Relaxed structures: Cu2ZnSnS4

In Cu2ZnSnS4, one Sn atom in 4 was replaced by Pd or W. All runs used one cell of 32 atoms, in which the atoms and the lattice relaxed.

Pd substituting for Sn in Cu2ZnSnS4 (I-4), 1 in 4, relaxed in r2SCAN:
{"group": "I-4", "cell": {"a": 7.668, "c": 21.202}, "sites": [["Cu", "4e", 0, 0, 0.2495], ["Cu", "4f", 0, 0.5, 0.503], ["Cu", "8g", 0.2403, 0.2523, 0.6228], ["Pd", "2b", 0, 0, 0.5], ["S", "8g", 0.0027, 0.7606, 0.8157], ["S", "8g", 0.0031, 0.7624, 0.3155], ["S", "8g", 0.0031, 0.261, 0.0651], ["S", "8g", 0.0067, 0.258, 0.5595], ["Sn", "2a", 0, 0, 0], ["Sn", "2c", 0, 0.5, 0.25], ["Sn", "2d", 0, 0.5, 0.75], ["Zn", "8g", 0.2391, 0.7503, 0.6211]]}

Pd substituting for Sn in Cu2ZnSnS4 (I-4), 1 in 4, relaxed in PBEsol:
{"group": "I-4", "cell": {"a": 7.602, "c": 21.086}, "sites": [["Cu", "4e", 0, 0, 0.249], ["Cu", "4f", 0, 0.5, 0.5028], ["Cu", "8g", 0.2424, 0.2513, 0.6229], ["Pd", "2b", 0, 0, 0.5], ["S", "8g", 0.0038, 0.7635, 0.8165], ["S", "8g", 0.0041, 0.2649, 0.0653], ["S", "8g", 0.0046, 0.7659, 0.3158], ["S", "8g", 0.0079, 0.257, 0.5596], ["Sn", "2a", 0, 0, 0], ["Sn", "2c", 0, 0.5, 0.25], ["Sn", "2d", 0, 0.5, 0.75], ["Zn", "8g", 0.2391, 0.7507, 0.6213]]}

W substituting for Sn in Cu2ZnSnS4 (I-4), 1 in 4, spin-polarized, relaxed in r2SCAN:
{"group": "I-4", "cell": {"a": 7.628, "c": 21.534}, "sites": [["Cu", "4e", 0, 0, 0.2487], ["Cu", "4f", 0, 0.5, 0.5014], ["Cu", "8g", 0.2449, 0.2477, 0.6232], ["S", "8g", 0.0012, 0.25, 0.561], ["S", "8g", 0.0027, 0.7626, 0.3143], ["S", "8g", 0.0037, 0.2617, 0.0645], ["S", "8g", 0.0053, 0.7593, 0.8159], ["Sn", "2a", 0, 0, 0], ["Sn", "2c", 0, 0.5, 0.25], ["Sn", "2d", 0, 0.5, 0.75], ["W", "2b", 0, 0, 0.5], ["Zn", "8g", 0.248, 0.75, 0.6243]]}

W substituting for Sn in Cu2ZnSnS4 (I-4), 1 in 4, spin-polarized, relaxed in PBEsol:
{"group": "I-4", "cell": {"a": 7.569, "c": 21.391}, "sites": [["Cu", "4e", 0, 0, 0.2483], ["Cu", "4f", 0, 0.5, 0.5016], ["Cu", "8g", 0.2452, 0.247, 0.623], ["S", "8g", 0.0024, 0.2502, 0.5608], ["S", "8g", 0.0039, 0.7663, 0.3146], ["S", "8g", 0.0048, 0.2652, 0.0647], ["S", "8g", 0.0069, 0.7621, 0.8167], ["Sn", "2a", 0, 0, 0], ["Sn", "2c", 0, 0.5, 0.25], ["Sn", "2d", 0, 0.5, 0.75], ["W", "2b", 0, 0, 0.5], ["Zn", "8g", 0.2482, 0.7502, 0.6243]]}
